Orthorhombic Ba2PdGa3 from first principles

Ba2PdGa3 was derived from Sr2PdGa3 (P-6m2; itself a constructed crystal) by relaxing it anew from a structure of space group Fmmm, then replacing Sr by Ba.

Method
VASP relaxed the cell in r2SCAN, with PBE PAW potentials (Ga_d, Pd, Ba_sv_GW), a 520 eV cutoff, Gaussian smearing of 0.1 eV. A copy was also relaxed with PBEsol (VASP) and the machine-learned potential PET-OMat-S.

Computing times, on virtual CPUs of a shared Intel Xeon server
Method | k-points | One run
r2SCAN (VASP) | 6×6×6 | not given
r2SCAN (GPAW) | 6×6×6 | 11 min on 8 CPUs
PBEsol (VASP) | 6×6×6 | not given
PET-OMat-S | n/a | under 1 s on 1 CPU
One run is the wall time to compute the 12-atom cell from scratch, at fixed geometry with those k-points, plus any analysis of its bands, orbitals and charges, which differs between methods.

The density of states is a broadened average over interpolated bands, and can be 20% or more from the value at the Fermi level itself.

Structure
The crystal is orthorhombic, Fmmm (No. 69), with a = 8.976 Å, b = 10.009 Å, c = 15.021 Å. Its sites are Ga 8i (0, 0, 0.3332), 16n (0.257, 0, 0.0845); Ba 8f (1/4, 1/4, 1/4), 8h (0, 0.2308, 0); Pd 8i (0, 0, 0.1637).

Properties
Property | Method and value
Formation energy (eV/atom) | r2SCAN gives −0.584, PBEsol gives −0.511, PET-OMat-S gives −0.519
Volume per atom (Å³) | r2SCAN gives 28.12, PBEsol gives 27.04, PET-OMat-S gives 28.96
Bulk modulus (GPa) | PET-OMat-S gives 37
Density of states within 0.4 eV of E_F (states/eV per atom) | r2SCAN gives 0.65, PBEsol gives 0.73

It has no band gap in r2SCAN.

Stability
At 0 K, PET-OMat-S finds no imaginary vibration in a supercell of 48 atoms.